Relaxed structures: CaCl2

Biaxial strain was applied to CaCl2 in the (001) plane. Positive strain is tensile. The atoms and the rest of the lattice relaxed, so that the only stress is the imposed one.

CaCl2 (Fm-3m), relaxed in AM05 (VASP):
{"group": "Fm-3m", "cell": {"a": 6.68}, "sites": [["Ca", "4a", 0, 0, 0], ["Cl", "8c", 0.25, 0.25, 0.25]]}

CaCl2 (Fm-3m), relaxed in PBE+D4 (CP2K):
{"group": "Fm-3m", "cell": {"a": 6.698}, "sites": [["Ca", "4a", 0, 0, 0], ["Cl", "8c", 0.25, 0.25, 0.25]]}

CaCl2 (Fm-3m), +1% biaxial strain in the (001) plane, relaxed in PBEsol (Quantum ESPRESSO):
{"group": "I4/mmm", "cell": {"a": 4.731, "c": 6.6}, "sites": [["Ca", "2a", 0, 0, 0], ["Cl", "4d", 0, 0.5, 0.25]]}

CaCl2 (Fm-3m), +1% biaxial strain in the (001) plane, relaxed in AM05 (VASP):
{"group": "I4/mmm", "cell": {"a": 4.77, "c": 6.658}, "sites": [["Ca", "2a", 0, 0, 0], ["Cl", "4d", 0, 0.5, 0.25]]}

CaCl2 (Fm-3m), +1% biaxial strain in the (001) plane, relaxed in PBE+D4 (CP2K):
{"group": "I4/mmm", "cell": {"a": 4.783, "c": 6.675}, "sites": [["Ca", "2a", 0, 0, 0], ["Cl", "4d", 0, 0.5, 0.25]]}

CaCl2 (Fm-3m), +2% biaxial strain in the (001) plane, relaxed in PBEsol (Quantum ESPRESSO):
{"group": "I4/mmm", "cell": {"a": 4.777, "c": 6.579}, "sites": [["Ca", "2a", 0, 0, 0], ["Cl", "4d", 0, 0.5, 0.25]]}

CaCl2 (Fm-3m), +2% biaxial strain in the (001) plane, relaxed in AM05 (VASP):
{"group": "I4/mmm", "cell": {"a": 4.818, "c": 6.638}, "sites": [["Ca", "2a", 0, 0, 0], ["Cl", "4d", 0, 0.5, 0.25]]}

CaCl2 (Fm-3m), +2% biaxial strain in the (001) plane, relaxed in PBE+D4 (CP2K):
{"group": "I4/mmm", "cell": {"a": 4.831, "c": 6.654}, "sites": [["Ca", "2a", 0, 0, 0], ["Cl", "4d", 0, 0.5, 0.25]]}

CaCl2 (Fm-3m), +3% biaxial strain in the (001) plane, relaxed in PBEsol (Quantum ESPRESSO):
{"group": "I4/mmm", "cell": {"a": 4.824, "c": 6.559}, "sites": [["Ca", "2a", 0, 0, 0], ["Cl", "4d", 0, 0.5, 0.25]]}

CaCl2 (Fm-3m), +3% biaxial strain in the (001) plane, relaxed in AM05 (VASP):
{"group": "I4/mmm", "cell": {"a": 4.865, "c": 6.62}, "sites": [["Ca", "2a", 0, 0, 0], ["Cl", "4d", 0, 0.5, 0.25]]}

CaCl2 (Fm-3m), +3% biaxial strain in the (001) plane, relaxed in PBE+D4 (CP2K):
{"group": "I4/mmm", "cell": {"a": 4.878, "c": 6.635}, "sites": [["Ca", "2a", 0, 0, 0], ["Cl", "4d", 0, 0.5, 0.25]]}

CaCl2 (Fm-3m), +3% biaxial strain in the (001) plane, other dimensions held, relaxed in PBEsol (Quantum ESPRESSO):
{"group": "I4/mmm", "cell": {"a": 4.824, "c": 6.624}, "sites": [["Ca", "2a", 0, 0, 0], ["Cl", "4d", 0, 0.5, 0.25]]}

CaCl2 (Fm-3m), +3% biaxial strain in the (001) plane, other dimensions held, relaxed in AM05 (VASP):
{"group": "I4/mmm", "cell": {"a": 4.865, "c": 6.679}, "sites": [["Ca", "2a", 0, 0, 0], ["Cl", "4d", 0, 0.5, 0.25]]}

CaCl2 (Fm-3m), +3% biaxial strain in the (001) plane, other dimensions held, relaxed in PBE+D4 (CP2K):
{"group": "I4/mmm", "cell": {"a": 4.878, "c": 6.698}, "sites": [["Ca", "2a", 0, 0, 0], ["Cl", "4d", 0, 0.5, 0.25]]}
